Relaxed structures: V6MoRu

In V6MoRu, every Mo atom was replaced by Cr, Mn or W. Each began in the structure of V6MoRu, and the atoms and the lattice relaxed within its symmetry.

V6MoRu (P4/mmm), relaxed in PBEsol (VASP):
{"group": "P4/mmm", "cell": {"a": 4.204, "c": 5.968}, "sites": [["Mo", "1b", 0, 0, 0.5], ["Ru", "1c", 0.5, 0.5, 0], ["V", "1a", 0, 0, 0], ["V", "1d", 0.5, 0.5, 0.5], ["V", "4i", 0, 0.5, 0.2479]]}

V6CrRu (P4/mmm), relaxed in PBEsol (VASP):
{"group": "P4/mmm", "cell": {"a": 4.146, "c": 5.881}, "sites": [["Cr", "1b", 0, 0, 0.5], ["Ru", "1c", 0.5, 0.5, 0], ["V", "1a", 0, 0, 0], ["V", "1d", 0.5, 0.5, 0.5], ["V", "4i", 0, 0.5, 0.2542]]}

V6MnRu (P4/mmm), relaxed in PBEsol (VASP):
{"group": "P4/mmm", "cell": {"a": 4.131, "c": 5.854}, "sites": [["Mn", "1b", 0, 0, 0.5], ["Ru", "1c", 0.5, 0.5, 0], ["V", "1a", 0, 0, 0], ["V", "1d", 0.5, 0.5, 0.5], ["V", "4i", 0, 0.5, 0.2558]]}

V6WRu (P4/mmm), relaxed in PBEsol (VASP):
{"group": "P4/mmm", "cell": {"a": 4.209, "c": 5.983}, "sites": [["Ru", "1c", 0.5, 0.5, 0], ["V", "1a", 0, 0, 0], ["V", "1d", 0.5, 0.5, 0.5], ["V", "4i", 0, 0.5, 0.2467], ["W", "1b", 0, 0, 0.5]]}
